Relaxed structures: Nb2Se3Te

In Nb2Se3Te, every Nb atom was replaced by Ti, Zr, Sn or Re. Each began in the structure of Nb2Se3Te, and the atoms and the lattice relaxed within its symmetry.

Nb2Se3Te (P-6m2), relaxed in r2SCAN+rVV10 (our DFT code):
{"group": "P-6m2", "cell": {"a": 3.507, "c": 26.585}, "sites": [["Nb", "1e", "2/3", "1/3", 0], ["Nb", "1f", "2/3", "1/3", 0.5], ["Nb", "2g", 0, 0, 0.2425], ["Se", "2g", 0, 0, 0.0621], ["Se", "2i", "2/3", "1/3", 0.1806], ["Se", "2i", "2/3", "1/3", 0.3047], ["Te", "2g", 0, 0, 0.4284]]}

Nb2Se3Te (P-6m2), relaxed in LDA (SIESTA):
{"group": "P-6m2", "cell": {"a": 3.448, "c": 25.581}, "sites": [["Nb", "1e", "2/3", "1/3", 0], ["Nb", "1f", "2/3", "1/3", 0.5], ["Nb", "2g", 0, 0, 0.2422], ["Se", "2g", 0, 0, 0.0651], ["Se", "2i", "2/3", "1/3", 0.1772], ["Se", "2i", "2/3", "1/3", 0.3074], ["Te", "2g", 0, 0, 0.4244]]}

Ti2Se3Te (P-6m2), relaxed in rVV10 (our DFT code):
{"group": "P-6m2", "cell": {"a": 3.591, "c": 25.887}, "sites": [["Se", "2g", 0, 0, 0.0619], ["Se", "2i", "2/3", "1/3", 0.1796], ["Se", "2i", "2/3", "1/3", 0.3034], ["Te", "2g", 0, 0, 0.4282], ["Ti", "1e", "2/3", "1/3", 0], ["Ti", "1f", "2/3", "1/3", 0.5], ["Ti", "2g", 0, 0, 0.2412]]}

Ti2Se3Te (P-6m2), relaxed in LDA (SIESTA):
{"group": "P-6m2", "cell": {"a": 3.471, "c": 24.803}, "sites": [["Se", "2g", 0, 0, 0.064], ["Se", "2i", "2/3", "1/3", 0.177], ["Se", "2i", "2/3", "1/3", 0.3052], ["Te", "2g", 0, 0, 0.4248], ["Ti", "1e", "2/3", "1/3", 0], ["Ti", "1f", "2/3", "1/3", 0.5], ["Ti", "2g", 0, 0, 0.2407]]}

Zr2Se3Te (P-6m2), relaxed in r2SCAN+rVV10 (our DFT code):
{"group": "P-6m2", "cell": {"a": 3.747, "c": 26.568}, "sites": [["Se", "2g", 0, 0, 0.0624], ["Se", "2i", "2/3", "1/3", 0.1803], ["Se", "2i", "2/3", "1/3", 0.3051], ["Te", "2g", 0, 0, 0.4284], ["Zr", "1e", "2/3", "1/3", 0], ["Zr", "1f", "2/3", "1/3", 0.5], ["Zr", "2g", 0, 0, 0.2425]]}

Zr2Se3Te (P-6m2), relaxed in rVV10 (our DFT code):
{"group": "P-6m2", "cell": {"a": 3.788, "c": 26.353}, "sites": [["Se", "2g", 0, 0, 0.0638], ["Se", "2i", "2/3", "1/3", 0.1784], ["Se", "2i", "2/3", "1/3", 0.306], ["Te", "2g", 0, 0, 0.4268], ["Zr", "1e", "2/3", "1/3", 0], ["Zr", "1f", "2/3", "1/3", 0.5], ["Zr", "2g", 0, 0, 0.242]]}

Zr2Se3Te (P-6m2), relaxed in LDA (SIESTA):
{"group": "P-6m2", "cell": {"a": 3.671, "c": 25.206}, "sites": [["Se", "2g", 0, 0, 0.0659], ["Se", "2i", "2/3", "1/3", 0.1761], ["Se", "2i", "2/3", "1/3", 0.308], ["Te", "2g", 0, 0, 0.4237], ["Zr", "1e", "2/3", "1/3", 0], ["Zr", "1f", "2/3", "1/3", 0.5], ["Zr", "2g", 0, 0, 0.2416]]}

Sn2Se3Te (P-6m2), unstable to distortion according to a learned potential, relaxed in rVV10 (our DFT code):
{"group": "P-6m2", "cell": {"a": 4.018, "c": 23.934}, "sites": [["Se", "2g", 0, 0, 0.0734], ["Se", "2i", "2/3", "1/3", 0.1701], ["Se", "2i", "2/3", "1/3", 0.3188], ["Sn", "1e", "2/3", "1/3", 0], ["Sn", "1f", "2/3", "1/3", 0.5], ["Sn", "2g", 0, 0, 0.2416], ["Te", "2g", 0, 0, 0.4163]]}

Sn2Se3Te (P-6m2), unstable to distortion according to a learned potential, relaxed in LDA (SIESTA):
{"group": "P-6m2", "cell": {"a": 3.891, "c": 23.34}, "sites": [["Se", "2g", 0, 0, 0.0744], ["Se", "2i", "2/3", "1/3", 0.1681], ["Se", "2i", "2/3", "1/3", 0.3186], ["Sn", "1e", "2/3", "1/3", 0], ["Sn", "1f", "2/3", "1/3", 0.5], ["Sn", "2g", 0, 0, 0.2411], ["Te", "2g", 0, 0, 0.4153]]}

Re2Se3Te (P-6m2), unstable to distortion according to a learned potential, relaxed in r2SCAN+rVV10 (our DFT code):
{"group": "P-6m2", "cell": {"a": 3.436, "c": 25.77}, "sites": [["Re", "1e", "2/3", "1/3", 0], ["Re", "1f", "2/3", "1/3", 0.5], ["Re", "2g", 0, 0, 0.2419], ["Se", "2g", 0, 0, 0.0596], ["Se", "2i", "2/3", "1/3", 0.1823], ["Se", "2i", "2/3", "1/3", 0.3019], ["Te", "2g", 0, 0, 0.4295]]}

Re2Se3Te (P-6m2), unstable to distortion according to a learned potential, relaxed in rVV10 (our DFT code):
{"group": "P-6m2", "cell": {"a": 3.497, "c": 25.865}, "sites": [["Re", "1e", "2/3", "1/3", 0], ["Re", "1f", "2/3", "1/3", 0.5], ["Re", "2g", 0, 0, 0.2415], ["Se", "2g", 0, 0, 0.0606], ["Se", "2i", "2/3", "1/3", 0.181], ["Se", "2i", "2/3", "1/3", 0.3025], ["Te", "2g", 0, 0, 0.4284]]}

Re2Se3Te (P-6m2), unstable to distortion according to a learned potential, relaxed in LDA (SIESTA):
{"group": "P-6m2", "cell": {"a": 3.285, "c": 25.512}, "sites": [["Re", "1e", "2/3", "1/3", 0], ["Re", "1f", "2/3", "1/3", 0.5], ["Re", "2g", 0, 0, 0.2415], ["Se", "2g", 0, 0, 0.0654], ["Se", "2i", "2/3", "1/3", 0.1758], ["Se", "2i", "2/3", "1/3", 0.3065], ["Te", "2g", 0, 0, 0.4242]]}

Zr2Se3Te (P-6m2), held on the lattice of Nb2Se3Te, relaxed in r2SCAN+rVV10 (our DFT code):
{"group": "P-6m2", "cell": {"a": 3.507, "c": 26.583}, "sites": [["Se", "2g", 0, 0, 0.0647], ["Se", "2i", "2/3", "1/3", 0.1774], ["Se", "2i", "2/3", "1/3", 0.3068], ["Te", "2g", 0, 0, 0.4239], ["Zr", "1e", "2/3", "1/3", 0], ["Zr", "1f", "2/3", "1/3", 0.5], ["Zr", "2g", 0, 0, 0.2417]]}

Zr2Se3Te (P-6m2), held on the lattice of Nb2Se3Te, relaxed in rVV10 (our DFT code):
{"group": "P-6m2", "cell": {"a": 3.548, "c": 26.618}, "sites": [["Se", "2g", 0, 0, 0.0655], ["Se", "2i", "2/3", "1/3", 0.1759], ["Se", "2i", "2/3", "1/3", 0.307], ["Te", "2g", 0, 0, 0.4225], ["Zr", "1e", "2/3", "1/3", 0], ["Zr", "1f", "2/3", "1/3", 0.5], ["Zr", "2g", 0, 0, 0.2409]]}

Zr2Se3Te (P-6m2), held on the lattice of Nb2Se3Te, relaxed in LDA (SIESTA):
{"group": "P-6m2", "cell": {"a": 3.448, "c": 25.584}, "sites": [["Se", "2g", 0, 0, 0.0676], ["Se", "2i", "2/3", "1/3", 0.1737], ["Se", "2i", "2/3", "1/3", 0.3089], ["Te", "2g", 0, 0, 0.4192], ["Zr", "1e", "2/3", "1/3", 0], ["Zr", "1f", "2/3", "1/3", 0.5], ["Zr", "2g", 0, 0, 0.2406]]}
